Relaxed structures: SrSiO3

In SrSiO3, one Si atom in 8 was replaced by Mo or Ir. All runs used one cell of 40 atoms, in which the atoms and the lattice relaxed.

Mo substituting for Si in SrSiO3 (Pm-3m), 1 in 8, spin-polarized, relaxed in r2SCAN:
{"group": "Pm-3m", "cell": {"a": 7.414}, "sites": [["Mo", "1a", 0, 0, 0], ["O", "6e", 0, 0, 0.2692], ["O", "6f", 0.2522, 0.5, 0.5], ["O", "12h", 0, 0.2537, 0.5], ["Si", "1b", 0.5, 0.5, 0.5], ["Si", "3c", 0, 0.5, 0.5], ["Si", "3d", 0, 0, 0.5], ["Sr", "8g", 0.2538, 0.2538, 0.2538]]}

Mo substituting for Si in SrSiO3 (Pm-3m), 1 in 8, spin-polarized, relaxed in PBEsol:
{"group": "Pm-3m", "cell": {"a": 7.398}, "sites": [["Mo", "1a", 0, 0, 0], ["O", "6e", 0, 0, 0.2682], ["O", "6f", 0.252, 0.5, 0.5], ["O", "12h", 0, 0.2533, 0.5], ["Si", "1b", 0.5, 0.5, 0.5], ["Si", "3c", 0, 0.5, 0.5], ["Si", "3d", 0, 0, 0.5], ["Sr", "8g", 0.2536, 0.2536, 0.2536]]}

Mo substituting for Si in SrSiO3 (Pm-3m), 1 in 8, spin-polarized, relaxed in r2SCAN+D3(BJ)-ATM:
{"group": "Pm-3m", "cell": {"a": 7.398}, "sites": [["Mo", "1a", 0, 0, 0], ["O", "6e", 0, 0, 0.2691], ["O", "6f", 0.2522, 0.5, 0.5], ["O", "12h", 0, 0.2536, 0.5], ["Si", "1b", 0.5, 0.5, 0.5], ["Si", "3c", 0, 0.5, 0.5], ["Si", "3d", 0, 0, 0.5], ["Sr", "8g", 0.2537, 0.2537, 0.2537]]}

Ir substituting for Si in SrSiO3 (Pm-3m), 1 in 8, spin-polarized, relaxed in r2SCAN:
{"group": "Pm-3m", "cell": {"a": 7.399}, "sites": [["Ir", "1a", 0, 0, 0], ["O", "6e", 0, 0, 0.268], ["O", "6f", 0.2517, 0.5, 0.5], ["O", "12h", 0, 0.253, 0.5], ["Si", "1b", 0.5, 0.5, 0.5], ["Si", "3c", 0, 0.5, 0.5], ["Si", "3d", 0, 0, 0.5], ["Sr", "8g", 0.2525, 0.2525, 0.2525]]}

Ir substituting for Si in SrSiO3 (Pm-3m), 1 in 8, spin-polarized, relaxed in PBEsol:
{"group": "Pm-3m", "cell": {"a": 7.383}, "sites": [["Ir", "1a", 0, 0, 0], ["O", "6e", 0, 0, 0.267], ["O", "6f", 0.2515, 0.5, 0.5], ["O", "12h", 0, 0.2527, 0.5], ["Si", "1b", 0.5, 0.5, 0.5], ["Si", "3c", 0, 0.5, 0.5], ["Si", "3d", 0, 0, 0.5], ["Sr", "8g", 0.2524, 0.2524, 0.2524]]}

Ir substituting for Si in SrSiO3 (Pm-3m), 1 in 8, spin-polarized, relaxed in r2SCAN+D3(BJ)-ATM:
{"group": "Pm-3m", "cell": {"a": 7.383}, "sites": [["Ir", "1a", 0, 0, 0], ["O", "6e", 0, 0, 0.268], ["O", "6f", 0.2516, 0.5, 0.5], ["O", "12h", 0, 0.2529, 0.5], ["Si", "1b", 0.5, 0.5, 0.5], ["Si", "3c", 0, 0.5, 0.5], ["Si", "3d", 0, 0, 0.5], ["Sr", "8g", 0.2525, 0.2525, 0.2525]]}
